Relaxed structures: Ga2AlP3

The outermost plane of P on both faces of a (010) film of Ga2AlP3 was replaced by N, As or Sb. The film has 12 atoms in its cell. They relaxed, at the in-plane lattice that an earlier step gave it.

A (010) film of Ga2AlP3, about 12 Å thick ({110} on the underlying cubic axes), relaxed in PBE (VASP):
12
Lattice="3.896 0 0 0 5.5048 0 0 0 22.7392" pbc="T T F"
P 1.948 4.075 6.314
Ga 0 5.202 6.959
Al 1.948 2.852 8.357
P 0 1.486 8.478
Ga 0 0.081 10.438
P 1.948 4.196 10.354
Ga 1.948 2.833 12.301
P 0 1.443 12.385
P 1.948 4.239 14.261
Al 0 0.099 14.383
Ga 1.948 2.449 15.78
P 0 1.322 16.426

A (010) film of Ga2AlP3, about 12 Å thick ({110} on the underlying cubic axes), with N for the outermost P, relaxed in PBE (VASP):
12
Lattice="3.896 0 0 0 5.5048 0 0 0 23.1142" pbc="T T F"
N 1.948 4.238 7.215
Ga 0 4.974 7.307
Al 1.948 2.892 8.488
P 0 1.493 8.559
Ga 0 0.107 10.59
P 1.948 4.187 10.56
Ga 1.948 2.86 12.524
P 0 1.434 12.555
Al 0 0.139 14.626
P 1.948 4.245 14.555
Ga 1.948 2.222 15.807
N 0 1.486 15.899

A (010) film of Ga2AlP3, about 12 Å thick ({110} on the underlying cubic axes), with As for the outermost P, relaxed in PBE (VASP):
12
Lattice="3.896 0 0 0 5.5048 0 0 0 23.1142" pbc="T T F"
As 1.948 4.036 6.346
Ga 0 5.249 7.111
Al 1.948 2.851 8.545
P 0 1.485 8.682
P 1.948 4.195 10.538
Ga 0 0.074 10.632
Ga 1.948 2.827 12.483
P 0 1.443 12.576
P 1.948 4.238 14.432
Al 0 0.098 14.569
Ga 1.948 2.496 16.003
As 0 1.284 16.769

A (010) film of Ga2AlP3, about 12 Å thick ({110} on the underlying cubic axes), with Sb for the outermost P, relaxed in PBE (VASP):
12
Lattice="3.896 0 0 0 5.5048 0 0 0 23.1142" pbc="T T F"
Sb 1.948 3.985 6.073
Ga 0 5.34 7.058
Al 1.948 2.842 8.542
P 0 1.481 8.715
P 1.948 4.186 10.531
Ga 0 0.057 10.644
Ga 1.948 2.809 12.47
P 0 1.434 12.583
P 1.948 4.233 14.399
Al 0 0.089 14.572
Ga 1.948 2.588 16.056
Sb 0 1.233 17.041
